Computed properties of Rh4CuZnGa2 (I4mm)

Rh4CuZnGa2 was derived from Rh4CuZnGa2 (P4/mmm) by rearranging the Cu and Ga atoms into a pattern of space group I4mm.

Method
r2SCAN: meta-GGA DFT (VASP), gave the structure
PET-MAD-S 1.6: machine-learned potential, relaxed for itself
SOGGA: plane-wave DFT (VASP), at the r2SCAN geometry

Computing times, on virtual CPUs of a shared Intel Xeon server
Method | k-points | One run
r2SCAN (VASP) | 6×6×6 | not given
r2SCAN (GPAW) | 6×6×6 | 8.7 min on 8 CPUs
SOGGA (VASP) | 6×6×6 | not given
PET-MAD-S 1.6 | n/a | under 1 s on 1 CPU
One run is the wall time to compute the 16-atom cell from scratch, at fixed geometry with those k-points, plus any analysis of its bands, orbitals and charges, which differs between methods.

SOGGA is a GGA for solids, which keeps the gradient expansion to second order. The density of states is a broadened average over interpolated bands, and can be 20% or more from the value at the Fermi level itself.

Structure
The crystal is tetragonal (I4mm). Its primitive cell in extended XYZ format, in Å:
16
Lattice="-4.2176 4.2176 0 -4.2176 -4.2176 0 4.2176 0 5.9667" pbc="T T T"
Cu 0 0 0.038
Cu 0 0 2.948
Ga 0 0 5.928
Ga -4.218 0 3.017
Ga -2.109 -2.109 0.001
Ga -2.109 2.109 0.001
Zn -2.109 -2.109 2.983
Zn -2.109 2.109 2.983
Rh -4.218 -2.084 1.476
Rh -4.218 2.084 1.476
Rh 0 2.11 4.491
Rh 0 -2.11 4.491
Rh -6.301 0 1.476
Rh -2.134 0 1.476
Rh 2.11 0 4.491
Rh -2.11 0 4.491

Stability
At 0 K, PET-MAD-S 1.6 finds no imaginary vibration in a supercell of 64 atoms. In r2SCAN another ordering, of space group P4/mmm, lies 18 meV/atom lower.

Properties
Formation energy (eV/atom): r2SCAN gives −0.522, PET-MAD-S 1.6 gives −0.541
Volume per atom (Å³): r2SCAN gives 13.27, PET-MAD-S 1.6 gives 13.23
Bulk modulus (GPa): PET-MAD-S 1.6 gives 187
Density of states within 0.4 eV of E_F (states/eV per atom): r2SCAN gives 0.58, SOGGA gives 0.63

It has no band gap in r2SCAN, and the states at the Fermi level are mainly Rh d.